Crystal record: Au5Cu4Ge2Sb (P3m1)

Au5Cu4Ge2Sb was derived from Ni5Cu4Sn2Sb (P3m1; itself made from Ni3Sn by substitution) by replacing Sn by Ge, then replacing Ni by Au.

How was it computed?
Structure relaxed by PBEsol in the program VASP. Also run on that structure: the hybrid HSE06 (VASP). Relaxed separately: the machine-learned potential PET-OMat-S.

Computing times, on virtual CPUs of a shared Intel Xeon server
Method | k-points | One run
PBEsol (VASP) | 9×9×3 | 3.6 min on 2 CPUs
r2SCAN (VASP) | 9×9×3 | 4.3 min on 6 CPUs
HSE06 (VASP) | 10×10×4 | 3.6 h on 16 CPUs
PET-OMat-S | n/a | under 1 s on 1 CPU
One run is the wall time to compute the 12-atom cell from scratch, at fixed geometry with those k-points, plus any analysis of its bands, orbitals and charges, which differs between methods. HSE06 (VASP) takes its exact exchange from every second k-point along each axis.

An atom moved by 1.2 Å as the cell relaxed, so its bonds may not be those that it was built with. A machine-learned potential finds that this structure, once disturbed, distorts and gains at least 23 meV per atom. HSE06 tends to make a metal's bands too wide and its moments too large, so a GGA is often nearer to measurement. The density of states is a broadened average over interpolated bands, and can be 20% or more from the value at the Fermi level itself.

Where are the atoms?
Trigonal, P3m1 (No. 156), with a = 4.224 Å, c = 12.726 Å
Au 1b (1/3, 2/3, 0.1504), 1a (0, 0, 0.4349), 1c (2/3, 1/3, 0.5652), 1c (2/3, 1/3, 0.8508), 1a (0, 0, 0.6737)
Cu 1c (2/3, 1/3, 0.0624), 1a (0, 0, 0.2227), 1b (1/3, 2/3, 0.5204), 1b (1/3, 2/3, 0.9453)
Ge 1a (0, 0, 0.0095), 1b (1/3, 2/3, 0.7517)
Sb 1c (2/3, 1/3, 0.3130)

What is known of its stability?
At 0 K, PET-OMat-S finds it unstable against strain. In PBEsol it is unstable against its elements.

What does the calculation predict?
Formation energy (eV/atom): PBEsol gives 0.053, PET-OMat-S gives 0.053
Volume per atom (Å³): PBEsol gives 16.39, PET-OMat-S gives 17.14
Density of states within 0.4 eV of E_F (states/eV per atom): PBEsol gives 0.36, HSE06 gives 0.28

It has no band gap in PBEsol. It has none in HSE06 either.